Ti6C3O2 (C2/m)

The starting structure is a calculated one from the Alexandria database (agm005598584).

How was it computed?
We optimised the atoms and lattice with plane-wave r2SCAN in VASP, keeping the symmetry. We then ran the hybrid HSE06 (VASP) on the result. For comparison we relaxed it with PBEsol (VASP) and the machine-learned potential MACE-MPA-0.

Computing times, on virtual CPUs of a shared Intel Xeon server
Method | k-points | One run
r2SCAN (VASP) | 8×8×7 | not given
r2SCAN (GPAW) | 8×8×7 | 13 min on 8 CPUs
PBEsol (VASP) | 8×8×7 | not given
TM (VASP) | 8×8×7 | not given
HSE06 (VASP) | 8×8×6 | not given
MACE-MPA-0 | n/a | under 1 s on 1 CPU
PBEsol+DMFT (w2dynamics) | 6×8×8 | not given
One run is the wall time to compute the 11-atom cell from scratch, at fixed geometry with those k-points, plus any analysis of its bands, orbitals and charges, which differs between methods. HSE06 (VASP) takes its exact exchange from every second k-point along each axis. DMFT's k-points and times are for primitive cells, which can have fewer atoms, and one run covers its bands and all the iterations of its loop.

The formation energy's elemental references include diamond-cubic C. HSE06 tends to make a metal's bands too wide and its moments too large, so a GGA is often nearer to measurement. The density of states is a broadened average over interpolated bands, and can be 20% or more from the value at the Fermi level itself.

What does the calculation predict?
Property | r2SCAN | HSE06 | PBEsol | MACE-MPA-0
Formation energy (eV/atom) | −1.726 | n/a | −1.646 | −1.584
Volume per atom (Å³) | 10.82 | n/a | 10.56 | 10.97
Bulk modulus (GPa) | n/a | n/a | n/a | 209
Density of states within 0.4 eV of E_F (states/eV per atom) | 0.37 | 0.28 | 0.36 | n/a
Highest phonon at Γ (cm⁻¹) | n/a | n/a | 726 | 621

It has no band gap in r2SCAN, and the states at the Fermi level are mainly Ti d. It has none in HSE06 either. Dynamical mean-field theory (PBEsol+DMFT in w2dynamics; U = 4.6 eV and J = 0.57 eV on Ti d; a static U of 8 eV on O p) describes the paramagnet at 600 K. Such results depend on U and J, and some true Mott insulators stay metals. The paramagnet is a Fermi liquid. It has a mass enhancement of 1.2 and no large unscreened d moment.

What is known of its stability?
At 0 K, PBEsol finds no imaginary vibration at the zone centre.

Where are the atoms?
The crystal is monoclinic (C2/m). Its primitive cell in fractional coordinates:
a, b, c = 5.267, 5.267, 5.254 Å; α, β, γ = 99.64°, 99.64°, 119.93°
C 0 0 0
C 0.666 0.334 0
C 0.334 0.666 0
O 0.8339 0.1661 0.5
O 0.1661 0.8339 0.5
Ti 0.2461 0.2461 0.7702
Ti 0.7539 0.7539 0.2298
Ti 0.0685 0.4129 0.2383
Ti 0.9315 0.5871 0.7617
Ti 0.5871 0.9315 0.7617
Ti 0.4129 0.0685 0.2383